Crystal record: Ni2ReSn (Fm-3m)

Ni2ReSn was built from Ni2MnSn (Fm-3m) by replacing Mn by Re.

Our DFT code relaxed the cell in PBEsol, with our DFT code's soft PAW datasets, plane waves to 420 eV, Gaussian smearing of 0.1 eV. That geometry also served for r2SCAN (VASP). A copy was also relaxed with the machine-learned potential SevenNet-l3i5.

Computing times, on virtual CPUs of a shared Intel Xeon (Granite Rapids) server
Method | k-points | One run
PBEsol (our DFT code) | 10×10×10 | 37 s on 1 CPU
r2SCAN (VASP) | 10×10×10 | not given
SevenNet-l3i5 | n/a | under 1 s on 1 CPU
One run is the wall time to compute the 4-atom cell from scratch, at fixed geometry with those k-points, plus any analysis of its bands, orbitals and charges, which differs between methods.

A machine-learned potential finds that this structure, once disturbed, distorts and gains at least 57 meV per atom. The density of states is a broadened average over interpolated bands, and can be 20% or more from the value at the Fermi level itself. The Fermi velocity is from interpolated bands, which at times puts it 10 to 20% too low. Bulk Ni2ReSn was computed with parallel spins. At its relaxed geometry under PBEsol, the lower of two antiparallel starts ends within 15 meV per magnetic atom, so the true order is left open.

data_Ni2ReSn
_symmetry_space_group_name_H-M 'Fm-3m'
_symmetry_Int_Tables_number 225
_cell_length_a 6.017
_cell_length_b 6.017
_cell_length_c 6.017
_cell_angle_alpha 90
_cell_angle_beta 90
_cell_angle_gamma 90
loop_
_atom_site_label
_atom_site_fract_x
_atom_site_fract_y
_atom_site_fract_z
Re1 0 0 0
Ni1 0.25 0.25 0.25
Sn1 0 0 0.5

Property | PBEsol | SevenNet-l3i5 | r2SCAN
Formation energy (eV/atom) | 0.269 | 0.251 | n/a
Spin moment per atom (μB) | 0.31 | n/a | 0.49
Volume per atom (Å³) | 13.62 | 14.13 | n/a
Density of states at E_F (states/eV per atom) | 1.12 | n/a | 0.65
Highest phonon at Γ (cm⁻¹) | 194 | 178 | n/a
Mean Fermi velocity (10⁵ m/s) | 2.2 | n/a | 3.5

It has no band gap in PBEsol, and the states at the Fermi level are mainly Re d and Ni d. Local-orbital LDA in the program SIESTA disagrees on the spin moment per atom, giving 0.00 μB.

At 0 K, PBEsol finds it unstable against strain. In PBEsol it is unstable against its elements.